Relaxed structures: Sc2Cu2Ga

A uniaxial stress strained Sc2Cu2Ga along [110]. Positive strain is tensile. The atoms and the rest of the lattice relaxed, so that the only stress is the imposed one.

Sc2Cu2Ga (P4/mbm), -1.2% uniaxial strain along [110], relaxed in r2SCAN (VASP):
{"group": "Cmmm", "cell": {"a": 9.642, "b": 9.782, "c": 3.556}, "sites": [["Cu", "4h", 0.1258, 0, 0.5], ["Cu", "4j", 0, 0.3743, 0.5], ["Ga", "4f", 0.25, 0.25, 0.5], ["Sc", "4g", 0.173, 0.5, 0], ["Sc", "4i", 0, 0.1733, 0]]}

Sc2Cu2Ga (P4/mbm), -1.2% uniaxial strain along [110], relaxed in PBEsol (GPAW):
{"group": "Cmmm", "cell": {"a": 9.601, "b": 9.744, "c": 3.506}, "sites": [["Cu", "4h", 0.1263, 0, 0.5], ["Cu", "4j", 0, 0.3739, 0.5], ["Ga", "4f", 0.25, 0.25, 0.5], ["Sc", "4g", 0.1726, 0.5, 0], ["Sc", "4i", 0, 0.1728, 0]]}

Sc2Cu2Ga (P4/mbm), +1.2% uniaxial strain along [110], relaxed in r2SCAN (VASP):
{"group": "Cmmm", "cell": {"a": 9.735, "b": 9.876, "c": 3.518}, "sites": [["Cu", "4h", 0.1253, 0.5, 0.5], ["Cu", "4j", 0, 0.1252, 0.5], ["Ga", "4f", 0.25, 0.25, 0.5], ["Sc", "4g", 0.1728, 0, 0], ["Sc", "4i", 0, 0.327, 0]]}

Sc2Cu2Ga (P4/mbm), +1.2% uniaxial strain along [110], relaxed in PBEsol (GPAW):
{"group": "Cmmm", "cell": {"a": 9.696, "b": 9.835, "c": 3.465}, "sites": [["Cu", "4h", 0.1257, 0.5, 0.5], ["Cu", "4j", 0, 0.1256, 0.5], ["Ga", "4f", 0.25, 0.25, 0.5], ["Sc", "4g", 0.1724, 0, 0], ["Sc", "4i", 0, 0.3274, 0]]}

Sc2Cu2Ga (P4/mbm), +2.4% uniaxial strain along [110], relaxed in r2SCAN (VASP):
{"group": "Cmmm", "cell": {"a": 9.709, "b": 9.993, "c": 3.501}, "sites": [["Cu", "4h", 0.1251, 0.5, 0.5], ["Cu", "4j", 0, 0.125, 0.5], ["Ga", "4f", 0.25, 0.25, 0.5], ["Sc", "4g", 0.1726, 0, 0], ["Sc", "4i", 0, 0.327, 0]]}

Sc2Cu2Ga (P4/mbm), +2.4% uniaxial strain along [110], relaxed in PBEsol (GPAW):
{"group": "Cmmm", "cell": {"a": 9.681, "b": 9.951, "c": 3.44}, "sites": [["Cu", "4h", 0.1255, 0.5, 0.5], ["Cu", "4j", 0, 0.1253, 0.5], ["Ga", "4f", 0.25, 0.25, 0.5], ["Sc", "4g", 0.1723, 0, 0], ["Sc", "4i", 0, 0.3274, 0]]}

Sc2Cu2Ga (P4/mbm), +2.4% uniaxial strain along [110], other dimensions held, relaxed in r2SCAN (VASP):
{"group": "Cmmm", "cell": {"a": 9.759, "b": 9.993, "c": 3.537}, "sites": [["Cu", "4h", 0.125, 0.5, 0.5], ["Cu", "4j", 0, 0.125, 0.5], ["Ga", "4f", 0.25, 0.25, 0.5], ["Sc", "4g", 0.1726, 0, 0], ["Sc", "4i", 0, 0.3271, 0]]}

Sc2Cu2Ga (P4/mbm), +2.4% uniaxial strain along [110], other dimensions held, relaxed in PBEsol (GPAW):
{"group": "Cmmm", "cell": {"a": 9.718, "b": 9.951, "c": 3.487}, "sites": [["Cu", "4h", 0.1255, 0.5, 0.5], ["Cu", "4j", 0, 0.1253, 0.5], ["Ga", "4f", 0.25, 0.25, 0.5], ["Sc", "4g", 0.1723, 0, 0], ["Sc", "4i", 0, 0.3274, 0]]}
